Relaxed structures: AlB2N2P

In AlB2N2P, every Al atom was replaced by Ga or In. Each began in the structure of AlB2N2P, and the atoms and the lattice relaxed within its symmetry.

AlB2N2P (P3m1), relaxed in r2SCAN+D3(BJ) (our DFT code):
{"group": "P3m1", "cell": {"a": 2.654, "c": 20.322}, "sites": [["Al", "1a", 0, 0, 0.585], ["Al", "1b", "1/3", "2/3", 0.4682], ["B", "1a", 0, 0, 0.0016], ["B", "1a", 0, 0, 0.3918], ["B", "1b", "1/3", "2/3", 0.1629], ["B", "1b", "1/3", "2/3", 0.8406], ["N", "1b", "1/3", "2/3", 0.0015], ["N", "1c", "2/3", "1/3", 0.1628], ["N", "1c", "2/3", "1/3", 0.5287], ["N", "1c", "2/3", "1/3", 0.8407], ["P", "1b", "1/3", "2/3", 0.3381], ["P", "1b", "1/3", "2/3", 0.6781]]}

AlB2N2P (P3m1), relaxed in LDA (VASP):
{"group": "P3m1", "cell": {"a": 2.644, "c": 19.992}, "sites": [["Al", "1a", 0, 0, 0.5883], ["Al", "1b", "1/3", "2/3", 0.4695], ["B", "1a", 0, 0, 0.3914], ["B", "1a", 0, 0, 0.9997], ["B", "1b", "1/3", "2/3", 0.1594], ["B", "1b", "1/3", "2/3", 0.8409], ["N", "1b", "1/3", "2/3", 0.9996], ["N", "1c", "2/3", "1/3", 0.1593], ["N", "1c", "2/3", "1/3", 0.5309], ["N", "1c", "2/3", "1/3", 0.8411], ["P", "1b", "1/3", "2/3", 0.3364], ["P", "1b", "1/3", "2/3", 0.6833]]}

AlB2N2P (P3m1), relaxed in vdW-DF3-opt2 (Quantum ESPRESSO):
{"group": "P3m1", "cell": {"a": 2.671, "c": 20.145}, "sites": [["Al", "1a", 0, 0, 0.5872], ["Al", "1b", "1/3", "2/3", 0.4681], ["B", "1a", 0, 0, 0.0011], ["B", "1a", 0, 0, 0.3902], ["B", "1b", "1/3", "2/3", 0.161], ["B", "1b", "1/3", "2/3", 0.8415], ["N", "1b", "1/3", "2/3", 0.0009], ["N", "1c", "2/3", "1/3", 0.1609], ["N", "1c", "2/3", "1/3", 0.5298], ["N", "1c", "2/3", "1/3", 0.8416], ["P", "1b", "1/3", "2/3", 0.3354], ["P", "1b", "1/3", "2/3", 0.6822]]}

AlB2N2P (P3m1), relaxed in r2SCAN+D3(BJ)-ATM (our DFT code):
{"group": "P3m1", "cell": {"a": 2.656, "c": 20.493}, "sites": [["Al", "1a", 0, 0, 0.5845], ["Al", "1b", "1/3", "2/3", 0.4686], ["B", "1a", 0, 0, 0.0013], ["B", "1a", 0, 0, 0.3927], ["B", "1b", "1/3", "2/3", 0.1629], ["B", "1b", "1/3", "2/3", 0.8403], ["N", "1b", "1/3", "2/3", 0.0012], ["N", "1c", "2/3", "1/3", 0.1628], ["N", "1c", "2/3", "1/3", 0.5287], ["N", "1c", "2/3", "1/3", 0.8404], ["P", "1b", "1/3", "2/3", 0.3395], ["P", "1b", "1/3", "2/3", 0.677]]}

AlB2N2P (P3m1), relaxed in HSE06+D3(BJ) (our DFT code):
{"group": "P3m1", "cell": {"a": 2.639, "c": 20.066}, "sites": [["Al", "1a", 0, 0, 0.5856], ["Al", "1b", "1/3", "2/3", 0.4681], ["B", "1a", 0, 0, 0.0013], ["B", "1a", 0, 0, 0.391], ["B", "1b", "1/3", "2/3", 0.1654], ["B", "1b", "1/3", "2/3", 0.838], ["N", "1b", "1/3", "2/3", 0.0012], ["N", "1c", "2/3", "1/3", 0.1652], ["N", "1c", "2/3", "1/3", 0.5289], ["N", "1c", "2/3", "1/3", 0.8381], ["P", "1b", "1/3", "2/3", 0.3375], ["P", "1b", "1/3", "2/3", 0.6796]]}

GaB2N2P (P3m1), relaxed in r2SCAN+D3(BJ) (our DFT code):
{"group": "P3m1", "cell": {"a": 2.671, "c": 20.664}, "sites": [["B", "1a", 0, 0, 0.0019], ["B", "1a", 0, 0, 0.3837], ["B", "1b", "1/3", "2/3", 0.1608], ["B", "1b", "1/3", "2/3", 0.8439], ["Ga", "1a", 0, 0, 0.59], ["Ga", "1b", "1/3", "2/3", 0.4655], ["N", "1b", "1/3", "2/3", 0.0017], ["N", "1c", "2/3", "1/3", 0.1605], ["N", "1c", "2/3", "1/3", 0.5305], ["N", "1c", "2/3", "1/3", 0.844], ["P", "1b", "1/3", "2/3", 0.3309], ["P", "1b", "1/3", "2/3", 0.6867]]}

GaB2N2P (P3m1), relaxed in rVV10 (our DFT code):
{"group": "P3m1", "cell": {"a": 2.702, "c": 20.984}, "sites": [["B", "1a", 0, 0, 0.0023], ["B", "1a", 0, 0, 0.381], ["B", "1b", "1/3", "2/3", 0.1604], ["B", "1b", "1/3", "2/3", 0.8455], ["Ga", "1a", 0, 0, 0.5904], ["Ga", "1b", "1/3", "2/3", 0.4645], ["N", "1b", "1/3", "2/3", 0.0021], ["N", "1c", "2/3", "1/3", 0.1601], ["N", "1c", "2/3", "1/3", 0.5306], ["N", "1c", "2/3", "1/3", 0.8455], ["P", "1b", "1/3", "2/3", 0.3291], ["P", "1b", "1/3", "2/3", 0.6884]]}

GaB2N2P (P3m1), relaxed in vdW-DF3-opt2 (Quantum ESPRESSO):
{"group": "P3m1", "cell": {"a": 2.686, "c": 20.451}, "sites": [["B", "1a", 0, 0, 0.0017], ["B", "1a", 0, 0, 0.3807], ["B", "1b", "1/3", "2/3", 0.1588], ["B", "1b", "1/3", "2/3", 0.8454], ["Ga", "1a", 0, 0, 0.5925], ["Ga", "1b", "1/3", "2/3", 0.4648], ["N", "1b", "1/3", "2/3", 0.0015], ["N", "1c", "2/3", "1/3", 0.1585], ["N", "1c", "2/3", "1/3", 0.5317], ["N", "1c", "2/3", "1/3", 0.8456], ["P", "1b", "1/3", "2/3", 0.3267], ["P", "1b", "1/3", "2/3", 0.6921]]}

GaB2N2P (P3m1), relaxed in HSE06+D3(BJ) (our DFT code):
{"group": "P3m1", "cell": {"a": 2.663, "c": 20.331}, "sites": [["B", "1a", 0, 0, 0.001], ["B", "1a", 0, 0, 0.3852], ["B", "1b", "1/3", "2/3", 0.1633], ["B", "1b", "1/3", "2/3", 0.8395], ["Ga", "1a", 0, 0, 0.5911], ["Ga", "1b", "1/3", "2/3", 0.4657], ["N", "1b", "1/3", "2/3", 0.0009], ["N", "1c", "2/3", "1/3", 0.1631], ["N", "1c", "2/3", "1/3", 0.5307], ["N", "1c", "2/3", "1/3", 0.8397], ["P", "1b", "1/3", "2/3", 0.3331], ["P", "1b", "1/3", "2/3", 0.6867]]}

InB2N2P (P3m1), unstable to distortion according to a learned potential, relaxed in r2SCAN+D3(BJ) (our DFT code):
{"group": "P3m1", "cell": {"a": 2.695, "c": 23.451}, "sites": [["B", "1a", 0, 0, 0.0161], ["B", "1a", 0, 0, 0.3497], ["B", "1b", "1/3", "2/3", 0.1559], ["B", "1b", "1/3", "2/3", 0.8759], ["In", "1a", 0, 0, 0.5809], ["In", "1b", "1/3", "2/3", 0.4393], ["N", "1b", "1/3", "2/3", 0.0161], ["N", "1c", "2/3", "1/3", 0.1558], ["N", "1c", "2/3", "1/3", 0.505], ["N", "1c", "2/3", "1/3", 0.876], ["P", "1b", "1/3", "2/3", 0.3047], ["P", "1b", "1/3", "2/3", 0.7245]]}

InB2N2P (P3m1), unstable to distortion according to a learned potential, relaxed in rVV10 (our DFT code):
{"group": "P3m1", "cell": {"a": 2.722, "c": 23.935}, "sites": [["B", "1a", 0, 0, 0.0168], ["B", "1a", 0, 0, 0.3439], ["B", "1b", "1/3", "2/3", 0.155], ["B", "1b", "1/3", "2/3", 0.8783], ["In", "1a", 0, 0, 0.5839], ["In", "1b", "1/3", "2/3", 0.437], ["N", "1b", "1/3", "2/3", 0.0168], ["N", "1c", "2/3", "1/3", 0.1549], ["N", "1c", "2/3", "1/3", 0.5053], ["N", "1c", "2/3", "1/3", 0.8784], ["P", "1b", "1/3", "2/3", 0.3006], ["P", "1b", "1/3", "2/3", 0.729]]}

InB2N2P (P3m1), unstable to distortion according to a learned potential, relaxed in LDA (VASP):
{"group": "P3m1", "cell": {"a": 2.677, "c": 22.789}, "sites": [["B", "1a", 0, 0, 0.0133], ["B", "1a", 0, 0, 0.3503], ["B", "1b", "1/3", "2/3", 0.1526], ["B", "1b", "1/3", "2/3", 0.8734], ["In", "1a", 0, 0, 0.5893], ["In", "1b", "1/3", "2/3", 0.4426], ["N", "1b", "1/3", "2/3", 0.0133], ["N", "1c", "2/3", "1/3", 0.1525], ["N", "1c", "2/3", "1/3", 0.5111], ["N", "1c", "2/3", "1/3", 0.8736], ["P", "1b", "1/3", "2/3", 0.3029], ["P", "1b", "1/3", "2/3", 0.7252]]}

InB2N2P (P3m1), unstable to distortion according to a learned potential, relaxed in vdW-DF3-opt2 (Quantum ESPRESSO):
{"group": "P3m1", "cell": {"a": 2.705, "c": 23.133}, "sites": [["B", "1a", 0, 0, 0.0146], ["B", "1a", 0, 0, 0.3479], ["B", "1b", "1/3", "2/3", 0.1535], ["B", "1b", "1/3", "2/3", 0.8754], ["In", "1a", 0, 0, 0.5872], ["In", "1b", "1/3", "2/3", 0.4407], ["N", "1b", "1/3", "2/3", 0.0146], ["N", "1c", "2/3", "1/3", 0.1534], ["N", "1c", "2/3", "1/3", 0.5086], ["N", "1c", "2/3", "1/3", 0.8756], ["P", "1b", "1/3", "2/3", 0.3012], ["P", "1b", "1/3", "2/3", 0.7274]]}

InB2N2P (P3m1), unstable to distortion according to a learned potential, relaxed in r2SCAN+D3(BJ)-ATM (our DFT code):
{"group": "P3m1", "cell": {"a": 2.696, "c": 23.624}, "sites": [["B", "1a", 0, 0, 0.0161], ["B", "1a", 0, 0, 0.3503], ["B", "1b", "1/3", "2/3", 0.156], ["B", "1b", "1/3", "2/3", 0.8758], ["In", "1a", 0, 0, 0.5801], ["In", "1b", "1/3", "2/3", 0.4395], ["N", "1b", "1/3", "2/3", 0.0161], ["N", "1c", "2/3", "1/3", 0.1559], ["N", "1c", "2/3", "1/3", 0.5047], ["N", "1c", "2/3", "1/3", 0.8759], ["P", "1b", "1/3", "2/3", 0.3057], ["P", "1b", "1/3", "2/3", 0.7238]]}

InB2N2P (P3m1), unstable to distortion according to a learned potential, relaxed in HSE06+D3(BJ) (our DFT code) (doubtful: it relaxed to a cell whose proportions differ from the given one's by over 8%):
{"group": "P3m1", "cell": {"a": 2.744, "c": 21.012}, "sites": [["B", "1a", 0, 0, 0.0032], ["B", "1a", 0, 0, 0.364], ["B", "1b", "1/3", "2/3", 0.16], ["B", "1b", "1/3", "2/3", 0.8478], ["In", "1a", 0, 0, 0.6002], ["In", "1b", "1/3", "2/3", 0.458], ["N", "1b", "1/3", "2/3", 0.0029], ["N", "1c", "2/3", "1/3", 0.1595], ["N", "1c", "2/3", "1/3", 0.5319], ["N", "1c", "2/3", "1/3", 0.8482], ["P", "1b", "1/3", "2/3", 0.3187], ["P", "1b", "1/3", "2/3", 0.7055]]}

GaB2N2P (P3m1), held on the lattice of AlB2N2P, relaxed in r2SCAN+D3(BJ) (our DFT code):
{"group": "P3m1", "cell": {"a": 2.654, "c": 20.334}, "sites": [["B", "1a", 0, 0, 0.002], ["B", "1a", 0, 0, 0.3816], ["B", "1b", "1/3", "2/3", 0.1594], ["B", "1b", "1/3", "2/3", 0.8457], ["Ga", "1a", 0, 0, 0.5914], ["Ga", "1b", "1/3", "2/3", 0.4647], ["N", "1b", "1/3", "2/3", 0.0018], ["N", "1c", "2/3", "1/3", 0.1591], ["N", "1c", "2/3", "1/3", 0.5309], ["N", "1c", "2/3", "1/3", 0.8457], ["P", "1b", "1/3", "2/3", 0.3278], ["P", "1b", "1/3", "2/3", 0.6898]]}

GaB2N2P (P3m1), held on the lattice of AlB2N2P, relaxed in rVV10 (our DFT code):
{"group": "P3m1", "cell": {"a": 2.681, "c": 20.565}, "sites": [["B", "1a", 0, 0, 0.0027], ["B", "1a", 0, 0, 0.3784], ["B", "1b", "1/3", "2/3", 0.1588], ["B", "1b", "1/3", "2/3", 0.8476], ["Ga", "1a", 0, 0, 0.5922], ["Ga", "1b", "1/3", "2/3", 0.4635], ["N", "1b", "1/3", "2/3", 0.0025], ["N", "1c", "2/3", "1/3", 0.1584], ["N", "1c", "2/3", "1/3", 0.531], ["N", "1c", "2/3", "1/3", 0.8477], ["P", "1b", "1/3", "2/3", 0.325], ["P", "1b", "1/3", "2/3", 0.6922]]}

GaB2N2P (P3m1), held on the lattice of AlB2N2P, relaxed in vdW-DF3-opt2 (Quantum ESPRESSO):
{"group": "P3m1", "cell": {"a": 2.671, "c": 20.152}, "sites": [["B", "1a", 0, 0, 0.0014], ["B", "1a", 0, 0, 0.3788], ["B", "1b", "1/3", "2/3", 0.157], ["B", "1b", "1/3", "2/3", 0.847], ["Ga", "1a", 0, 0, 0.5946], ["Ga", "1b", "1/3", "2/3", 0.465], ["N", "1b", "1/3", "2/3", 0.0012], ["N", "1c", "2/3", "1/3", 0.1567], ["N", "1c", "2/3", "1/3", 0.5327], ["N", "1c", "2/3", "1/3", 0.8472], ["P", "1b", "1/3", "2/3", 0.3229], ["P", "1b", "1/3", "2/3", 0.6956]]}

GaB2N2P (P3m1), held on the lattice of AlB2N2P, relaxed in HSE06+D3(BJ) (our DFT code):
{"group": "P3m1", "cell": {"a": 2.639, "c": 20.084}, "sites": [["B", "1a", 0, 0, 0.0011], ["B", "1a", 0, 0, 0.383], ["B", "1b", "1/3", "2/3", 0.1613], ["B", "1b", "1/3", "2/3", 0.8418], ["Ga", "1a", 0, 0, 0.5928], ["Ga", "1b", "1/3", "2/3", 0.4655], ["N", "1b", "1/3", "2/3", 0.0009], ["N", "1c", "2/3", "1/3", 0.1611], ["N", "1c", "2/3", "1/3", 0.5311], ["N", "1c", "2/3", "1/3", 0.8421], ["P", "1b", "1/3", "2/3", 0.3294], ["P", "1b", "1/3", "2/3", 0.6899]]}

GaB2N2P (P3m1), held on the lattice of AlB2N2P, relaxed in LDA (CP2K):
{"group": "P3m1", "cell": {"a": 2.64, "c": 20.079}, "sites": [["B", "1a", 0, 0, 0.0005], ["B", "1a", 0, 0, 0.3806], ["B", "1b", "1/3", "2/3", 0.1578], ["B", "1b", "1/3", "2/3", 0.8445], ["Ga", "1a", 0, 0, 0.5947], ["Ga", "1b", "1/3", "2/3", 0.4656], ["N", "1b", "1/3", "2/3", 0.0003], ["N", "1c", "2/3", "1/3", 0.1575], ["N", "1c", "2/3", "1/3", 0.5331], ["N", "1c", "2/3", "1/3", 0.8449], ["P", "1b", "1/3", "2/3", 0.3252], ["P", "1b", "1/3", "2/3", 0.6953]]}
